Tetragonal Mg2LiY from first principles

Mg2LiY was modelled from MgLa (Pmma) by replacing La by Y, then making a 1 + 1 superlattice of Y and Li (001) planes.

Method
Our DFT code relaxed the cell in r2SCAN, with our DFT code's soft PAW datasets, plane waves to 500 eV, Gaussian smearing of 0.1 eV. That geometry also served for RPA@r2SCAN (VASP). A copy was also relaxed with the hybrid HSE06 (our DFT code) and PBEsol (our DFT code).

Computing times, on virtual CPUs of a shared Intel Xeon server
Method | k-points | One run
r2SCAN (our DFT code) | 10×10×5 | 52 s on 1 CPU
r2SCAN (VASP) | 10×10×5 | not given
PBEsol (our DFT code) | 10×10×5 | 31 s on 1 CPU
LAK (VASP) | 10×10×5 | not given
HSE06 (our DFT code) | 10×10×5 | 61 s on 4 CPUs
RPA@r2SCAN (VASP) | n/a | not given
One run is the wall time to compute the 4-atom cell from scratch, at fixed geometry with those k-points, plus any analysis of its bands, orbitals and charges, which differs between methods. The RPA's time for a cell covers about twenty starts of its program, on the primitive cell and several k-meshes, which count as one run.

The RPA's numerical error is about 5 meV per atom in a crystal with a clear gap and 15 in one without, or at times three times that, so it doesn't resolve smaller differences. HSE06 tends to make a metal's bands too wide and its moments too large, so a GGA is often nearer to measurement. The density of states is a broadened average over interpolated bands, and can be 20% or more from the value at the Fermi level itself.

Structure
data_Mg2LiY
_symmetry_space_group_name_H-M 'P4/mmm'
_symmetry_Int_Tables_number 123
_cell_length_a 3.542
_cell_length_b 3.542
_cell_length_c 7.753
_cell_angle_alpha 90
_cell_angle_beta 90
_cell_angle_gamma 90
loop_
_atom_site_label
_atom_site_fract_x
_atom_site_fract_y
_atom_site_fract_z
Mg1 0 0 0.2132
Li1 0.5 0.5 0
Y1 0.5 0.5 0.5

Stability
At 0 K, PBEsol finds no imaginary vibration at the zone centre.

Properties
Property | r2SCAN | HSE06 | PBEsol | RPA@r2SCAN
Formation energy (eV/atom) | −0.062 | −0.073 | −0.053 | −0.061
Volume per atom (Å³) | 24.32 | 24.43 | 23.67 | n/a
Bulk modulus (GPa) | n/a | 33 | 33 | n/a
Density of states within 0.4 eV of E_F (states/eV per atom) | 0.75 | 0.61 | 0.84 | n/a
Shear modulus (GPa) | n/a | 18 | 17 | n/a
Debye temperature from elasticity (K) | n/a | 311 | 300 | n/a

It has no band gap in r2SCAN. It has none in HSE06 either.